Relaxed structures from a DFT study of F on O's site in HfSiO4 (I41/amd)

They can include metastable forms and reference structures, such as a clean host or a free molecule. Learned potentials proposed many of the starting structures, and made any amorphous part.

A periodic cell (FHf42O167Si42, atomic moments summing to 0.6 μB), relaxed in r2SCAN:
252
Lattice="-13.1625 0 5.9708 -6.5812 -13.1625 0 3.2906 3.2906 14.927" pbc="T T T"
O -4.509 -8.218 0.317
Si -3.288 -4.929 0.744
O -6.582 -10.315 1.04
F -6.581 -12.785 1.091
O -9.873 -12.73 1.836
O -3.281 -6.146 1.823
O -3.287 -3.713 1.824
Si -6.581 -4.928 2.235
Hf -3.288 -1.639 2.244
Si -6.583 -10.734 2.598
O -7.818 -8.155 2.634
O -5.345 -8.155 2.633
O -1.212 -1.626 2.641
O -5.362 -1.643 2.657
O -11.946 -11.512 3.324
O -7.799 -4.941 3.311
O -5.363 -4.939 3.31
O -7.813 -11.48 3.358
Hf -9.871 -11.515 3.747
Si -6.582 -8.315 3.708
Hf -9.87 -4.939 3.731
Hf -3.292 -4.935 3.73
Si -6.58 -1.654 3.736
O -3.278 -7.005 4.149
O -9.871 -2.864 4.146
O -3.285 -2.861 4.145
O -9.863 -9.44 4.15
O -9.885 -7.006 4.15
O -3.287 -0.428 4.152
O -13.168 -9.449 4.813
O -6.581 -7.055 4.787
O -13.165 -7.016 4.81
O -6.583 -2.875 4.81
O -6.583 -0.435 4.815
O -0.001 -0.431 4.83
O -6.582 -9.443 4.919
Hf -13.169 -11.523 5.231
Si -9.874 -8.223 5.23
Hf -6.582 -4.973 5.208
Hf -13.161 -4.949 5.222
Si -9.872 -1.647 5.225
Si -3.289 -1.647 5.228
Hf -6.583 -11.554 5.306
O -17.68 -11.539 5.636
O -15.247 -11.516 5.644
O -11.094 -11.516 5.646
O -11.09 -4.935 5.639
O -8.657 -4.942 5.635
O -4.507 -4.941 5.633
O -2.073 -4.932 5.637
O -8.66 -11.532 5.67
O -15.238 -8.228 6.303
O -11.094 -8.23 6.306
O -8.664 -8.221 6.318
O -4.499 -8.222 6.317
O -11.092 -1.647 6.301
O -8.658 -1.645 6.306
O -4.507 -1.647 6.305
O -2.074 -1.647 6.31
Si -16.469 -11.52 6.723
Si -9.885 -11.52 6.734
Hf -13.161 -8.234 6.719
Hf -6.581 -8.224 6.723
Si -9.872 -4.936 6.717
Si -3.291 -4.937 6.713
Hf -13.162 -1.681 6.709
Hf -6.582 -1.654 6.715
O -13.168 -10.305 7.133
O -13.164 -6.159 7.13
O -6.583 -6.153 7.119
O -13.163 -3.728 7.131
O -6.584 -3.724 7.124
O -6.587 0.425 7.133
O -6.582 -10.313 7.172
O -0.001 0.414 7.162
O -16.48 -10.296 7.796
O -9.879 -10.303 7.812
O -9.875 -6.151 7.8
O -3.288 -6.152 7.795
O -9.873 -3.718 7.795
O -3.294 -3.72 7.794
O -9.874 0.431 7.806
O -3.304 0.426 7.811
Si -13.169 -11.521 8.214
Hf -16.45 -8.218 8.209
Hf -9.873 -8.226 8.212
Hf -3.289 -8.227 8.208
Si -13.163 -4.945 8.211
Si -6.584 -4.939 8.203
Hf -9.875 -1.641 8.211
Hf -3.294 -1.646 8.212
Si 0 1.633 8.243
O -14.377 -8.23 8.624
O -11.945 -8.229 8.626
O -7.799 -8.228 8.633
O -5.362 -8.228 8.632
O -1.217 -1.652 8.627
O -11.951 -1.628 8.611
O -7.801 -1.647 8.623
O -5.367 -1.649 8.622
O -18.516 -11.481 9.329
O -14.384 -11.513 9.293
O -11.952 -11.519 9.295
O -14.379 -4.938 9.289
O -11.946 -4.94 9.289
O -7.799 -4.94 9.285
O -5.367 -4.94 9.282
O -1.221 1.633 9.313
O 1.22 1.632 9.312
Hf -16.459 -11.516 9.716
Si -13.162 -8.227 9.704
Si -6.58 -8.229 9.709
Hf -9.872 -4.935 9.701
Hf -3.292 -4.934 9.69
Si -13.163 -1.627 9.697
Si -6.584 -1.645 9.701
Si 0 -1.648 9.706
Hf -3.298 1.646 9.712
O -16.463 -9.44 10.12
O -9.87 -9.442 10.123
O -9.871 -7.009 10.119
O -3.289 -7.009 10.115
O -9.878 -2.861 10.115
O -3.292 -2.859 10.113
O -9.877 -0.428 10.121
O -3.293 -0.428 10.119
O -13.161 -9.443 10.785
O -6.58 -9.446 10.789
O -13.161 -7.009 10.782
O -6.58 -7.011 10.787
O -13.162 -2.855 10.771
O -6.584 -2.862 10.78
O -6.584 -0.429 10.782
O 0 -0.433 10.788
Si -16.451 -8.223 11.199
Si -9.87 -8.224 11.2
Si -3.291 -8.224 11.196
Hf -13.163 -4.934 11.19
Hf -6.584 -4.935 11.187
Si -9.876 -1.647 11.197
Si -3.292 -1.645 11.195
Hf -6.584 1.647 11.197
Hf 0 1.641 11.207
O -17.668 -11.533 11.64
O -15.235 -11.516 11.616
O -11.089 -4.935 11.608
O -8.656 -4.936 11.606
O -4.51 -4.924 11.592
O -2.072 -4.924 11.593
O -4.509 1.649 11.613
O -2.075 1.649 11.617
O 2.076 1.64 11.614
O -15.232 -8.229 12.277
O -11.086 -8.224 12.28
O -8.653 -8.225 12.281
O -4.508 -8.223 12.276
O -11.09 -1.648 12.28
O -8.658 -1.647 12.275
O -4.508 -1.641 12.274
O -2.075 -1.642 12.275
Hf -13.162 -8.227 12.688
Hf -6.582 -8.227 12.692
Si -9.872 -4.936 12.687
Si -3.291 -4.926 12.665
Hf -13.164 -1.66 12.691
Hf -6.584 -1.644 12.685
Hf 0.001 -1.648 12.688
Si -9.862 1.641 12.704
Si -3.292 1.654 12.692
O -13.16 -10.3 13.104
O -6.582 -10.302 13.103
O -13.16 -6.154 13.099
O -6.58 -6.153 13.098
O -13.16 -3.723 13.097
O -6.587 -3.718 13.094
O -6.581 0.429 13.102
O 0 0.429 13.105
O -3.291 -6.144 13.734
O -16.448 -10.304 13.781
O -9.871 -10.295 13.774
O -9.871 -6.152 13.768
O -9.872 -3.721 13.768
O -3.291 -3.71 13.751
O -9.861 0.424 13.782
O -3.291 0.437 13.77
Hf -9.868 -8.223 14.186
Hf -3.291 -8.225 14.168
Si -13.161 -4.94 14.178
Si -6.586 -4.934 14.173
Hf -9.871 -1.648 14.184
Hf -3.291 -1.628 14.177
Si -6.579 1.645 14.183
Si 0.001 1.646 14.184
O -14.377 -8.227 14.595
O -11.943 -8.226 14.597
O -7.789 -8.222 14.601
O -5.356 -8.248 14.594
O -11.946 -1.652 14.598
O -7.798 -1.645 14.591
O -5.366 -1.641 14.591
O -1.214 -1.64 14.591
O -5.364 -4.927 15.244
O -14.378 -4.936 15.254
O -11.945 -4.937 15.258
O -7.798 -4.936 15.258
O -7.794 1.645 15.265
O -5.362 1.647 15.262
O 1.22 1.645 15.259
O -1.215 1.651 15.264
Hf -3.291 -4.884 15.629
Si -13.161 -8.228 15.675
Si -6.567 -8.228 15.68
Hf -9.872 -4.937 15.674
Si -6.582 -1.641 15.671
Hf -9.866 1.642 15.681
Hf -3.289 1.652 15.681
O -16.451 -9.443 16.093
O -9.87 -9.439 16.091
O -9.872 -7.009 16.089
O -9.87 -2.865 16.087
O -3.291 -2.838 16.063
O -9.87 -0.433 16.091
O -3.289 -0.417 16.087
O -6.591 -2.858 16.75
O -13.162 -9.444 16.755
O -13.163 -7.011 16.753
O -6.559 -7.004 16.753
O -13.162 -2.865 16.754
O -6.582 -0.427 16.752
Si -9.871 -8.224 17.172
Hf -13.161 -4.938 17.161
Hf -6.585 -4.927 17.166
Si -9.871 -1.65 17.168
Hf -6.577 1.644 17.167
O -11.089 -4.941 17.578
O -8.658 -4.941 17.58
O -8.652 1.639 17.58
O -4.505 1.646 17.581
O -15.236 -8.224 18.247
O -11.09 -8.229 18.25
O -11.088 -1.651 18.247
O -8.655 -1.65 18.248
Hf -13.162 -8.23 18.662
Si -9.874 -4.943 18.659
Si -9.869 1.64 18.659
O -13.165 -6.155 19.069
O -13.158 -3.72 19.066
O -6.581 2.859 19.071
O -9.87 0.424 19.742
O -9.87 2.855 19.735
Si -13.159 -4.936 20.145
O -11.944 -1.643 20.562

A periodic cell (FHf16O63Si16, charge +1), relaxed in HSE06:
96
Lattice="6.5812 -6.5812 5.9708 6.5812 6.5812 5.9708 -6.5812 -6.5812 5.9708" pbc="T T T"
O -1.202 -1.645 2.638
O 1.201 -1.644 2.638
Si 0 -1.639 3.734
Hf 3.311 1.648 3.738
O 3.282 -0.433 4.148
O 3.296 -2.859 4.151
O 0 -2.85 4.809
O 0 -0.42 4.8
Hf -0.001 -4.924 5.231
Si 3.288 -1.644 5.228
O -2.096 -4.928 5.637
O 2.096 -4.928 5.636
O 2.082 1.649 5.643
O 4.511 1.645 5.642
O -4.543 -4.961 5.66
O 4.543 -4.961 5.659
O 2.077 -1.643 6.309
O 4.507 -1.645 6.298
Si -3.306 -4.935 6.717
Si 3.306 -4.935 6.717
Hf 0 -1.637 6.729
Hf 6.582 -1.626 6.71
Si 3.295 1.647 6.718
Hf 6.582 4.802 6.723
O 0 -6.132 7.122
O 6.581 -3.759 7.088
O 0 -3.71 7.137
O 6.581 0.419 7.135
O 6.581 2.82 7.129
F 6.581 -6.146 7.29
O -3.304 -6.145 7.797
O 3.304 -6.144 7.797
O -3.296 -3.722 7.794
O 3.296 -3.722 7.794
O 3.296 0.438 7.798
O 3.302 2.86 7.795
Hf -3.285 -8.225 8.211
Hf 3.284 -8.224 8.213
Si 0 -4.926 8.205
Hf 3.286 -1.642 8.214
Si 6.581 1.614 8.223
Si 6.581 -4.802 8.286
O -1.213 -8.206 8.615
O 1.213 -8.205 8.614
O 5.373 -1.66 8.618
O 7.789 -1.66 8.618
O 1.209 -1.61 8.65
O -1.21 -1.61 8.65
O -1.209 -4.934 9.285
O 1.209 -4.934 9.284
O 5.358 -4.909 9.291
O 7.804 -4.909 9.291
O 5.369 1.641 9.29
O 7.793 1.641 9.291
Si 0 -8.199 9.683
Hf 3.27 -4.932 9.711
Si 0 -1.608 9.732
Si 6.581 -1.64 9.702
Hf 3.301 1.644 9.701
Hf 9.861 1.645 9.698
O 3.285 -9.44 10.122
O 3.299 -7.014 10.119
O 3.278 -2.855 10.12
O 9.885 -2.855 10.121
O 3.291 -0.428 10.122
O 9.872 -0.429 10.122
O 0 -9.417 10.754
O 0 -7.005 10.776
O -0.001 -2.853 10.785
O 6.581 -2.858 10.772
O 6.581 -0.427 10.776
O 0 -0.416 10.854
Hf 0 -11.45 11.087
Si 3.293 -8.226 11.198
Hf 0.001 -4.951 11.178
Hf 6.58 -4.932 11.228
Si 3.283 -1.642 11.197
Si 9.879 -1.642 11.197
O 2.07 -4.936 11.613
O 4.5 -4.932 11.614
O 2.074 -8.227 12.268
O 4.504 -8.224 12.28
O 2.064 -1.639 12.275
O 4.496 -1.643 12.273
O 8.667 -1.643 12.273
O 11.098 -1.639 12.275
Si 3.286 -4.934 12.689
Hf 6.581 -1.629 12.676
O 6.582 -6.137 13.097
O 6.582 -3.709 13.095
O 3.285 -6.144 13.769
O 3.279 -3.721 13.766
Hf 3.294 -8.223 14.183
Si 6.581 -4.921 14.159
O 5.373 -4.919 15.243
O 7.79 -4.919 15.243

A periodic cell (FHf16O63Si16, net moment 1 μB), relaxed in HSE06:
96
Lattice="6.5812 -6.5812 5.9708 6.5812 6.5812 5.9708 -6.5812 -6.5812 5.9708" pbc="T T T"
O -1.207 -1.632 2.641
O 1.207 -1.632 2.642
Si 0 -1.638 3.725
Hf 3.286 1.643 3.737
O 3.286 -2.86 4.146
O 3.281 -0.434 4.147
O 0 -2.867 4.789
O 0 -0.446 4.826
Hf -0.001 -4.972 5.209
Si 3.285 -1.648 5.219
O -4.511 -4.956 5.644
O 4.51 -4.956 5.643
O -2.084 -4.94 5.643
O 2.084 -4.94 5.642
O 4.506 1.648 5.639
O 2.081 1.63 5.665
O 2.078 -1.649 6.301
O 4.505 -1.639 6.284
Si -3.301 -4.94 6.721
Si 3.301 -4.94 6.721
Hf 0 -1.674 6.712
Hf 6.582 -1.599 6.671
Si 3.301 1.645 6.726
Hf 6.582 4.898 6.709
O 6.581 -3.733 7.017
O 0 -6.151 7.12
F 6.581 -6.204 7.058
O 0 -3.734 7.12
O 6.581 0.447 7.107
O 6.581 2.854 7.136
O -3.291 -6.148 7.801
O 3.291 -6.147 7.801
O -3.311 -3.72 7.791
O 3.31 -3.721 7.791
O 3.294 0.434 7.8
O 3.302 2.858 7.799
Hf -3.296 -8.224 8.206
Hf 3.295 -8.224 8.207
Si 0 -4.941 8.2
Hf 3.288 -1.641 8.208
Si 6.581 1.637 8.209
O -1.218 -8.217 8.617
O 1.218 -8.217 8.617
Si 6.581 -4.158 8.567
O -1.212 -1.663 8.624
O 1.212 -1.662 8.624
O 5.351 -1.581 8.605
O 7.811 -1.581 8.605
O -1.212 -4.934 9.278
O 1.211 -4.934 9.278
O 5.356 -4.898 9.326
O 7.806 -4.898 9.327
O 5.369 1.631 9.283
O 7.793 1.631 9.283
Si 0 -8.225 9.68
Hf 3.295 -4.937 9.71
Si 0 -1.652 9.698
Si 6.581 -1.732 9.678
Hf 3.294 1.641 9.711
Hf 9.869 1.641 9.708
O 3.295 -9.442 10.117
O 3.301 -7.014 10.117
O 3.3 -2.858 10.119
O 9.862 -2.857 10.119
O 3.277 -0.433 10.12
O 9.886 -0.434 10.12
O 0 -9.435 10.748
O -0.001 -7.012 10.762
O -0.001 -2.863 10.779
O 6.581 -0.479 10.758
O -0.001 -0.441 10.772
O 6.581 -2.865 10.875
Hf 0 -11.518 11.187
Si 3.296 -8.229 11.19
Hf 0.001 -4.932 11.182
Si 3.288 -1.645 11.194
Si 9.874 -1.645 11.195
Hf 6.58 -4.984 11.271
O 4.5 -4.952 11.637
O 2.075 -4.934 11.61
O 2.076 -8.22 12.254
O 4.503 -8.23 12.272
O 2.071 -1.651 12.266
O 11.092 -1.651 12.267
O 4.492 -1.64 12.278
O 8.671 -1.641 12.279
Si 3.28 -4.936 12.697
Hf 6.581 -1.648 12.682
O 6.582 -6.169 13.131
O 6.582 -3.74 13.135
O 3.287 -6.148 13.771
O 3.279 -3.723 13.77
Hf 3.293 -8.222 14.176
Si 6.581 -4.949 14.203
O 5.366 -4.947 15.27
O 7.797 -4.947 15.27

A periodic cell (FHf16O63Si16, charge -1), relaxed in HSE06:
96
Lattice="6.5812 -6.5812 5.9708 6.5812 6.5812 5.9708 -6.5812 -6.5812 5.9708" pbc="T T T"
O -1.208 -1.643 2.642
O 1.208 -1.643 2.643
Si 0 -1.661 3.728
Hf 3.252 1.649 3.735
O 3.281 -2.862 4.144
O 3.271 -0.431 4.143
O 0 -2.898 4.783
O 0 -0.467 4.827
Hf -0.001 -5.054 5.186
Si 3.28 -1.646 5.213
O -4.504 -4.951 5.643
O 4.504 -4.95 5.642
O -2.082 -4.947 5.643
O 2.082 -4.948 5.642
O 4.502 1.659 5.634
O 2.08 1.631 5.671
O 2.078 -1.65 6.297
O 4.506 -1.637 6.266
Si -3.3 -4.934 6.722
Si 3.299 -4.934 6.721
Hf -0.001 -1.694 6.706
Hf 6.582 -1.601 6.689
Si 3.301 1.654 6.724
Hf 6.582 4.895 6.704
F 6.581 -6.231 7.044
O 6.581 -3.753 7.016
O 0 -6.157 7.114
O 0 -3.744 7.116
O 6.58 0.464 7.069
O 6.581 2.854 7.14
O -3.302 -6.142 7.801
O 3.303 -6.141 7.801
O -3.318 -3.713 7.789
O 3.317 -3.714 7.789
O 3.275 0.445 7.797
O 3.304 2.865 7.799
Hf -3.297 -8.219 8.205
Hf 3.297 -8.219 8.208
Si 0 -4.946 8.197
Hf 3.313 -1.623 8.201
Si 6.581 1.623 8.2
O -1.225 -8.219 8.629
O 1.225 -8.218 8.629
Si 6.582 -3.99 8.634
O -1.216 -1.675 8.622
O 1.216 -1.675 8.622
O 5.322 -1.43 8.582
O 7.84 -1.428 8.582
O -1.217 -4.941 9.272
O 1.217 -4.941 9.272
O 5.371 -4.88 9.34
O 7.791 -4.882 9.341
O 5.367 1.613 9.272
O 7.795 1.613 9.273
Si 6.581 -1.9 9.604
Si 0 -8.235 9.684
Hf 3.329 -4.932 9.709
Si 0 -1.657 9.689
Hf 3.292 1.639 9.709
Hf 9.871 1.639 9.707
O 3.3 -9.444 10.115
O 3.311 -7.011 10.114
O 3.327 -2.848 10.118
O 9.834 -2.848 10.117
O 3.254 -0.423 10.128
O 9.909 -0.424 10.128
O 0 -9.449 10.746
O 6.582 -0.547 10.739
O -0.001 -7.018 10.761
O 0 -2.87 10.773
O -0.001 -0.45 10.765
O 6.58 -2.875 10.996
Hf 0 -11.523 11.213
Si 3.301 -8.227 11.184
Hf 0.001 -4.939 11.171
Si 3.29 -1.637 11.195
Si 9.872 -1.637 11.195
Hf 6.58 -4.982 11.275
O 4.501 -4.95 11.643
O 2.079 -4.923 11.605
O 2.075 -8.218 12.236
O 4.503 -8.232 12.267
O 2.066 -1.66 12.26
O 11.096 -1.661 12.261
O 4.476 -1.622 12.296
O 8.686 -1.623 12.296
Si 3.28 -4.927 12.696
Hf 6.58 -1.656 12.674
O 6.581 -6.187 13.138
O 6.582 -3.752 13.181
O 3.307 -6.136 13.768
O 3.277 -3.716 13.77
Hf 3.268 -8.205 14.169
Si 6.581 -4.974 14.219
O 5.363 -4.965 15.284
O 7.799 -4.965 15.283

A periodic cell (FHf16O63Si16, net moment 1 μB), relaxed in HSE06:
96
Lattice="6.5812 -6.5812 5.9708 6.5812 6.5812 5.9708 -6.5812 -6.5812 5.9708" pbc="T T T"
O -1.215 -1.7 2.651
O 1.216 -1.709 2.653
Si 0 -1.662 3.727
Hf 3.304 1.654 3.737
O 3.304 -2.853 4.148
O 3.281 -0.427 4.146
O -0.003 -2.856 4.823
O 0.002 -0.423 4.772
Hf -0.001 -4.93 5.228
Si 3.291 -1.64 5.225
O -4.5 -4.931 5.617
O 2.071 -4.933 5.65
O 4.497 -4.931 5.616
O 2.083 1.645 5.649
O 4.509 1.654 5.634
O -2.072 -4.935 5.65
O 2.075 -1.644 6.302
O 4.502 -1.633 6.303
Si -3.303 -4.929 6.708
Si 3.302 -4.929 6.708
Hf 0 -1.64 6.718
Hf 6.581 -1.635 6.717
Si 3.3 1.646 6.718
Hf 6.581 4.826 6.699
O 0.001 -6.139 7.129
O 0 -3.709 7.139
O 6.582 -3.747 7.121
O 6.581 0.419 7.14
O 6.58 2.823 7.122
F 6.6 -6.278 7.557
O -3.327 -6.141 7.794
O 3.323 -6.141 7.793
O -3.293 -3.717 7.791
O 3.293 -3.718 7.791
O 3.327 0.428 7.785
O 3.303 2.862 7.79
Hf -3.293 -8.228 8.21
Hf 3.292 -8.228 8.211
Si 0 -4.926 8.204
Hf 3.287 -1.638 8.212
Si 6.581 1.621 8.221
Si 6.583 -4.816 8.287
O -1.213 -8.201 8.618
O 1.213 -8.204 8.619
O 5.369 -1.659 8.629
O 7.794 -1.659 8.629
O -1.209 -1.611 8.641
O 1.209 -1.611 8.64
O -1.215 -4.928 9.276
O 1.215 -4.927 9.276
O 5.358 -4.868 9.314
O 7.805 -4.858 9.319
O 5.369 1.645 9.291
O 7.794 1.646 9.29
Si 0 -8.168 9.692
Hf 3.278 -4.928 9.707
Si 0 -1.608 9.729
Si 6.581 -1.641 9.706
Hf 3.29 1.646 9.7
Hf 9.873 1.646 9.699
O 3.28 -9.434 10.118
O 3.299 -7.008 10.117
O 3.279 -2.855 10.12
O 9.884 -2.854 10.121
O 3.3 -0.432 10.118
O 9.863 -0.432 10.118
O -0.003 -9.33 10.81
O 0.001 -6.953 10.758
O 0 -2.87 10.766
O 6.579 -2.848 10.79
O 6.581 -0.426 10.778
O 0 -0.459 10.879
Hf -0.001 -11.417 11.048
Si 3.29 -8.222 11.196
Hf 0 -4.937 11.187
Hf 6.581 -4.93 11.219
Si 3.288 -1.641 11.196
Si 9.874 -1.641 11.196
O 2.072 -4.927 11.605
O 4.499 -4.936 11.618
O 2.078 -8.216 12.273
O 4.506 -8.223 12.272
O 2.074 -1.647 12.276
O 4.5 -1.639 12.273
O 8.662 -1.639 12.273
O 11.088 -1.647 12.276
Si 3.282 -4.935 12.689
Hf 6.581 -1.636 12.683
O 6.58 -6.148 13.061
O 6.581 -3.715 13.096
O 3.256 -6.154 13.755
O 3.28 -3.719 13.76
Si 6.581 -4.946 14.148
Hf 3.293 -8.219 14.182
O 5.333 -4.989 15.173
O 7.83 -4.99 15.172

A periodic cell (FHf16O63Si16, charge +1), relaxed in DD-RSH-CAM:
96
Lattice="6.5812 -6.5812 5.9708 6.5812 6.5812 5.9708 -6.5812 -6.5812 5.9708" pbc="T T T"
O -1.194 -1.644 2.637
O 1.194 -1.644 2.638
Si 0 -1.638 3.733
Hf 3.311 1.648 3.738
O 3.283 -0.44 4.149
O 3.296 -2.852 4.153
O 0 -2.841 4.806
O 0 -0.427 4.798
Hf -0.001 -4.924 5.231
Si 3.289 -1.644 5.228
O -2.105 -4.928 5.638
O 2.105 -4.928 5.637
O 2.089 1.649 5.645
O 4.503 1.645 5.643
O -4.537 -4.959 5.661
O 4.536 -4.959 5.66
O 2.085 -1.643 6.308
O 4.5 -1.645 6.297
Si -3.307 -4.935 6.718
Si 3.307 -4.935 6.717
Hf -0.001 -1.637 6.728
Hf 6.582 -1.622 6.71
Si 3.295 1.647 6.718
Hf 6.582 4.797 6.72
O 0 -6.124 7.124
O 6.581 -3.768 7.094
O 0 -3.717 7.138
O 6.581 0.426 7.137
O 6.581 2.815 7.13
F 6.581 -6.137 7.296
O -3.305 -6.138 7.796
O 3.305 -6.137 7.796
O -3.297 -3.729 7.793
O 3.297 -3.73 7.793
O 3.296 0.445 7.797
O 3.302 2.853 7.794
Hf -3.284 -8.224 8.211
Hf 3.283 -8.224 8.213
Si 0 -4.926 8.205
Hf 3.287 -1.642 8.214
Si 6.581 1.616 8.222
Si 6.581 -4.805 8.288
O -1.205 -8.206 8.617
O 1.205 -8.206 8.616
O 5.382 -1.66 8.62
O 7.781 -1.66 8.62
O -1.203 -1.612 8.652
O 1.202 -1.611 8.651
O -1.202 -4.934 9.283
O 1.202 -4.934 9.283
O 5.366 -4.906 9.291
O 7.796 -4.906 9.292
O 5.377 1.64 9.288
O 7.785 1.64 9.289
Si 0 -8.2 9.684
Hf 3.269 -4.932 9.711
Si 0 -1.61 9.731
Si 6.581 -1.64 9.703
Hf 3.303 1.644 9.699
Hf 9.859 1.644 9.697
O 3.286 -9.433 10.123
O 3.299 -7.021 10.12
O 3.278 -2.847 10.122
O 9.885 -2.847 10.122
O 3.29 -0.436 10.123
O 9.872 -0.436 10.124
O 0 -9.411 10.754
O 0 -7.012 10.774
O 6.581 -2.851 10.771
O -0.001 -2.846 10.784
O 6.581 -0.434 10.775
O -0.001 -0.422 10.85
Hf 0.001 -11.447 11.082
Si 3.292 -8.225 11.198
Hf 0.001 -4.953 11.178
Hf 6.58 -4.932 11.231
Si 3.283 -1.642 11.197
Si 9.879 -1.642 11.197
O 2.078 -4.936 11.614
O 4.492 -4.932 11.616
O 2.081 -8.227 12.267
O 4.496 -8.224 12.278
O 2.072 -1.642 12.273
O 4.488 -1.643 12.271
O 8.674 -1.643 12.272
O 11.091 -1.642 12.273
Si 3.286 -4.934 12.689
Hf 6.58 -1.629 12.676
O 6.582 -6.13 13.099
O 6.582 -3.717 13.097
O 3.285 -6.136 13.768
O 3.279 -3.728 13.764
Hf 3.294 -8.222 14.183
Si 6.581 -4.921 14.159
O 5.381 -4.919 15.242
O 7.782 -4.919 15.241

A periodic cell (FHf16O63Si16, net moment 1 μB), relaxed in DD-RSH-CAM:
96
Lattice="6.5812 -6.5812 5.9708 6.5812 6.5812 5.9708 -6.5812 -6.5812 5.9708" pbc="T T T"
O -1.199 -1.632 2.642
O 1.199 -1.632 2.642
Si 0 -1.635 3.725
Hf 3.288 1.646 3.742
O 3.286 -2.853 4.148
O 3.281 -0.44 4.148
O 0 -2.857 4.788
O -0.001 -0.447 4.823
Hf 0 -4.969 5.211
Si 3.286 -1.646 5.219
O -4.503 -4.956 5.645
O 4.503 -4.955 5.646
O -2.092 -4.939 5.643
O 2.092 -4.939 5.644
O 4.5 1.647 5.643
O 2.088 1.63 5.67
O 2.086 -1.648 6.298
O 4.498 -1.638 6.282
Si -3.301 -4.94 6.721
Si 3.301 -4.939 6.721
Hf 0 -1.674 6.711
Hf 6.58 -1.603 6.675
Si 3.302 1.645 6.728
Hf 6.58 4.891 6.698
F 6.582 -6.217 7.027
O 6.582 -3.749 7.024
O 0 -6.143 7.121
O 0 -3.741 7.122
O 6.582 0.453 7.109
O 6.582 2.843 7.136
O -3.295 -6.138 7.8
O 3.294 -6.139 7.8
O -3.311 -3.728 7.789
O 3.31 -3.728 7.789
O 3.296 0.441 7.8
O 3.303 2.851 7.799
Hf -3.294 -8.223 8.207
Hf 3.294 -8.223 8.205
Si 0 -4.941 8.2
Hf 3.29 -1.64 8.206
Si 6.581 1.635 8.209
O -1.21 -8.22 8.621
O 1.209 -8.219 8.621
Si 6.581 -4.163 8.569
O -1.206 -1.666 8.621
O 1.206 -1.666 8.621
O 5.357 -1.582 8.609
O 7.805 -1.582 8.608
O -1.205 -4.936 9.276
O 1.204 -4.936 9.276
O 5.363 -4.886 9.335
O 7.799 -4.886 9.334
O 5.378 1.632 9.283
O 7.785 1.632 9.282
Si 0 -8.228 9.684
Hf 3.293 -4.936 9.71
Si 0 -1.656 9.691
Si 6.581 -1.727 9.679
Hf 3.293 1.64 9.709
Hf 9.87 1.64 9.711
O 3.295 -9.433 10.119
O 3.301 -7.021 10.118
O 3.298 -2.849 10.121
O 9.864 -2.85 10.121
O 3.277 -0.441 10.122
O 9.885 -0.44 10.122
O 0 -9.431 10.751
O 0 -7.022 10.765
O 0 -2.861 10.772
O 0 -0.453 10.761
O 6.581 -0.482 10.756
O 6.581 -2.848 10.878
Hf -0.001 -11.526 11.18
Si 3.295 -8.228 11.19
Hf -0.001 -4.936 11.177
Si 3.288 -1.645 11.195
Si 9.875 -1.645 11.195
Hf 6.582 -4.972 11.278
O 4.492 -4.951 11.641
O 2.081 -4.934 11.613
O 2.083 -8.219 12.254
O 4.495 -8.229 12.27
O 2.078 -1.653 12.265
O 11.085 -1.653 12.264
O 4.483 -1.639 12.278
O 8.679 -1.639 12.277
Si 3.279 -4.936 12.698
Hf 6.582 -1.645 12.682
O 6.581 -6.16 13.13
O 6.581 -3.747 13.139
O 3.284 -6.14 13.771
O 3.277 -3.731 13.77
Hf 3.291 -8.221 14.179
Si 6.581 -4.95 14.204
O 5.372 -4.946 15.267
O 7.79 -4.946 15.268
